Relaxed structures: HfTiO4

The crystal structure of HfTiO4 was changed from P4/nbm to P21212 or Pban. The composition was held, and the atoms and the lattice relaxed within each structure's symmetry.

HfTiO4 (P4/nbm), started as P4/nbm, unstable to distortion according to a learned potential, relaxed in PBEsol (Quantum ESPRESSO):
{"group": "P4/nbm", "origin": 2, "cell": {"a": 5.042, "c": 4.858}, "sites": [["Hf", "2a", 0.25, 0.25, 0], ["O", "8m", 0.0554, 0.5554, 0.2444], ["Ti", "2d", 0.25, 0.75, 0.5]]}
